Relaxed structures: Li12WMoN8

One point defect at a time was put into Li12WMoN8: Li vacancy (site 1 of 4); N vacancy (next to 6 Li and 1 Mo). The perfect cell has 44 atoms. Its lattice was held, and the atoms relaxed.

A neutral Li vacancy (site 1 of 4) in Li12WMoN8 (P-4m2), 44-atom cell, spin-polarized, relaxed in PBEsol (VASP):
43
Lattice="6.6258 0 4.8795 0 6.6258 4.8795 0 -6.6258 4.8795" pbc="T T T"
Li 0.009 3.305 2.829
N 1.6 0.009 3.4
N 1.672 -3.307 3.878
N 1.715 3.331 3.9
Li 3.319 -0.028 4.496
Li 1.428 1.412 4.837
Li 1.376 -5.222 4.859
Li 1.382 -1.391 4.873
Li 5.214 -1.428 4.922
W 3.317 3.339 4.905
Li 1.391 5.244 4.886
Li 0.028 3.307 5.263
N 3.295 -1.715 5.859
N 3.321 1.704 5.851
N 0.081 1.564 6.31
N 6.612 1.599 6.337
N 0.004 -1.605 6.357
N 6.617 -1.6 6.359
Li 3.321 -0.009 6.93
Li 1.956 -4.715 7.311
Li 4.715 -1.956 7.328
Li 1.898 -1.898 7.319
Mo 0.002 -0.002 7.319
Mo 6.621 0.005 7.319
Li 1.911 1.899 7.309
Li 4.73 1.895 7.319
Li 4.727 4.715 7.329
Li 1.874 4.752 7.319
Li 6.511 -3.468 7.683
N 1.605 -0.004 8.281
N 5.027 0.014 8.301
N 4.922 3.305 8.788
N 4.934 -3.241 8.87
Li 3.297 0.008 9.376
Li 5.212 -5.191 9.661
W 3.287 3.309 9.734
Li 5.222 -1.376 9.78
Li 5.191 1.414 9.857
Li 6.618 -3.297 10.142
N 3.241 1.692 10.648
N 3.307 -1.672 10.761
Li 3.468 0.115 11.835
N 5.062 -0.081 13.208

A neutral N vacancy (next to 6 Li and 1 Mo) in Li12WMoN8 (P-4m2), 44-atom cell, spin-polarized, relaxed in PBEsol (VASP):
43
Lattice="6.6258 0 4.8795 0 6.6258 4.8795 0 -6.6258 4.8795" pbc="T T T"
N 0.039 -1.646 1.543
N 0.039 1.646 1.543
N 1.712 -3.321 3.898
N 1.712 3.321 3.898
Li 3.409 0 4.554
Li 1.409 -5.222 4.901
Li 1.366 -1.435 4.866
Li 5.259 -1.397 4.908
Li 1.366 1.435 4.866
Li 5.259 1.397 4.908
Li 1.409 5.222 4.901
N 3.285 -1.684 5.837
N 3.285 1.684 5.837
Li 3.296 0 6.926
Li 4.744 -4.726 7.327
Li 1.938 -4.621 7.257
Li 1.875 -1.878 7.32
Li 4.686 -1.925 7.322
Mo 6.505 0 7.278
Li 1.875 1.878 7.32
Li 4.686 1.925 7.322
Li 1.938 4.621 7.257
Li 4.744 4.726 7.327
Li 6.625 -3.293 7.735
Li 6.625 3.293 7.735
N 4.916 0 8.234
N 1.582 0 8.305
N 4.933 -3.328 8.788
N 4.933 3.328 8.788
Li 3.285 0 9.352
Li 5.231 -1.392 9.73
Li 5.231 1.392 9.73
W 3.32 -3.323 9.753
W 3.32 3.323 9.753
Li 6.616 -3.306 10.17
Li 6.616 3.306 10.17
N 3.337 -1.712 10.728
N 3.337 1.712 10.728
N 6.622 -1.6 11.236
N 6.622 1.6 11.236
Li 3.421 0 11.728
Mo 6.618 0 12.204
N 5.019 0 13.18
